Relaxed structures: Sb3Se2

One point defect at a time was put into Sb3Se2: Sb vacancy (3-fold site); Sb interstitial. The perfect cell has 35 atoms. Its lattice was held, and the atoms relaxed.

A neutral Sb vacancy (3-fold site) in Sb3Se2 (R-3m), 35-atom cell, relaxed in r2SCAN+D3(BJ):
{"group": "R3", "cell": {"a": 10.785, "c": 28.886}, "sites": [["Sb", "3a", 0, 0, 0.3807], ["Sb", "3a", 0, 0, 0.572], ["Sb", "9b", 0.0464, 0.237, 0.044], ["Sb", "9b", 0.0465, 0.2449, 0.2343], ["Sb", "9b", 0.055, 0.248, 0.4315], ["Sb", "9b", 0.1382, 0.7137, 0.7645], ["Sb", "9b", 0.1391, 0.7142, 0.3684], ["Sb", "9b", 0.1444, 0.7156, 0.5735], ["Se", "3a", 0, 0, 0.18], ["Se", "3a", 0, 0, 0.962], ["Se", "9b", 0.0348, 0.23, 0.8481], ["Se", "9b", 0.0521, 0.2407, 0.6258], ["Se", "9b", 0.1104, 0.6818, 0.9731], ["Se", "9b", 0.1455, 0.7279, 0.1831]]}

A neutral Sb vacancy (3-fold site) in Sb3Se2 (R-3m), 35-atom cell, relaxed in rVV10:
{"group": "R3", "cell": {"a": 11.077, "c": 29.097}, "sites": [["Sb", "3a", 0, 0, 0.4279], ["Sb", "3a", 0, 0, 0.6184], ["Sb", "9b", 0.0468, 0.8054, 0.9012], ["Sb", "9b", 0.0473, 0.8042, 0.298], ["Sb", "9b", 0.0498, 0.8126, 0.0941], ["Sb", "9b", 0.1364, 0.4202, 0.4321], ["Sb", "9b", 0.1389, 0.4179, 0.2343], ["Sb", "9b", 0.1427, 0.4301, 0.6228], ["Se", "3a", 0, 0, 0.0379], ["Se", "3a", 0, 0, 0.8193], ["Se", "9b", 0.0171, 0.7798, 0.6941], ["Se", "9b", 0.0591, 0.8123, 0.4848], ["Se", "9b", 0.1392, 0.4353, 0.8198], ["Se", "9b", 0.1447, 0.4256, 0.0399]]}

A neutral Sb interstitial in Sb3Se2 (R-3m), 35-atom cell, relaxed in r2SCAN+D3(BJ):
{"group": "R3", "cell": {"a": 10.785, "c": 28.886}, "sites": [["Sb", "3a", 0, 0, 0.5065], ["Sb", "3a", 0, 0, 0.633], ["Sb", "3a", 0, 0, 0.7361], ["Sb", "3a", 0, 0, 0.911], ["Sb", "9b", 0.0454, 0.2324, 0.3821], ["Sb", "9b", 0.0476, 0.2382, 0.5661], ["Sb", "9b", 0.0525, 0.2326, 0.1837], ["Sb", "9b", 0.1396, 0.7029, 0.519], ["Sb", "9b", 0.1431, 0.7047, 0.7129], ["Sb", "9b", 0.1483, 0.7189, 0.9091], ["Se", "3a", 0, 0, 0.1039], ["Se", "3a", 0, 0, 0.3264], ["Se", "9b", 0.0423, 0.2357, 0.9913], ["Se", "9b", 0.048, 0.2393, 0.7739], ["Se", "9b", 0.116, 0.7221, 0.323], ["Se", "9b", 0.1417, 0.7123, 0.1054]]}

A neutral Sb interstitial in Sb3Se2 (R-3m), 35-atom cell, relaxed in rVV10:
{"group": "R3", "cell": {"a": 11.077, "c": 29.097}, "sites": [["Sb", "3a", 0, 0, 0.0895], ["Sb", "3a", 0, 0, 0.2639], ["Sb", "3a", 0, 0, 0.3682], ["Sb", "3a", 0, 0, 0.4909], ["Sb", "9b", 0.0366, 0.8054, 0.1481], ["Sb", "9b", 0.0386, 0.8097, 0.9539], ["Sb", "9b", 0.0517, 0.8146, 0.7573], ["Sb", "9b", 0.138, 0.423, 0.0991], ["Sb", "9b", 0.1459, 0.4343, 0.2847], ["Sb", "9b", 0.1532, 0.434, 0.4833], ["Se", "3a", 0, 0, 0.6744], ["Se", "3a", 0, 0, 0.8956], ["Se", "9b", 0.0459, 0.8094, 0.5608], ["Se", "9b", 0.0554, 0.783, 0.3445], ["Se", "9b", 0.14, 0.431, 0.6762], ["Se", "9b", 0.1418, 0.4271, 0.8926]]}
